Relaxed structures: Yb2CN2O2

In Yb2CN2O2, every Yb atom was replaced by Ce or Gd. Each began in the structure of Yb2CN2O2, and the atoms and the lattice relaxed within its symmetry.

Yb2CN2O2 (P-3m1), relaxed in PBEsol (VASP):
{"group": "P-3m1", "cell": {"a": 3.599, "c": 8.032}, "sites": [["C", "1a", 0, 0, 0], ["N", "2c", 0, 0, 0.1536], ["O", "2d", "1/3", "2/3", 0.602], ["Yb", "2d", "1/3", "2/3", 0.3248]]}

Yb2CN2O2 (P-3m1), relaxed in r2SCAN (VASP):
{"group": "P-3m1", "cell": {"a": 3.609, "c": 8.08}, "sites": [["C", "1a", 0, 0, 0], ["N", "2c", 0, 0, 0.1521], ["O", "2d", "1/3", "2/3", 0.6024], ["Yb", "2d", "1/3", "2/3", 0.3246]]}

Ce2CN2O2 (P-3m1), spin-polarized, relaxed in PBEsol (VASP):
{"group": "P-3m1", "cell": {"a": 3.868, "c": 8.254}, "sites": [["C", "1a", 0, 0, 0], ["Ce", "2d", "1/3", "2/3", 0.3221], ["N", "2c", 0, 0, 0.1498], ["O", "2d", "1/3", "2/3", 0.6045]]}

Ce2CN2O2 (P-3m1), spin-polarized, relaxed in r2SCAN (VASP):
{"group": "P-3m1", "cell": {"a": 3.933, "c": 8.354}, "sites": [["C", "1a", 0, 0, 0], ["Ce", "2d", "1/3", "2/3", 0.318], ["N", "2c", 0, 0, 0.1473], ["O", "2d", "1/3", "2/3", 0.6038]]}

Ce2CN2O2 (P-3m1), held on the lattice of Yb2CN2O2, spin-polarized, relaxed in PBEsol (VASP):
{"group": "P-3m1", "cell": {"a": 3.599, "c": 8.032}, "sites": [["C", "1a", 0, 0, 0], ["Ce", "2d", "1/3", "2/3", 0.3137], ["N", "2c", 0, 0, 0.1526], ["O", "2d", "1/3", "2/3", 0.5984]]}

Ce2CN2O2 (P-3m1), held on the lattice of Yb2CN2O2, spin-polarized, relaxed in r2SCAN (VASP):
{"group": "P-3m1", "cell": {"a": 3.609, "c": 8.08}, "sites": [["C", "1a", 0, 0, 0], ["Ce", "2d", "1/3", "2/3", 0.3137], ["N", "2c", 0, 0, 0.1499], ["O", "2d", "1/3", "2/3", 0.5998]]}
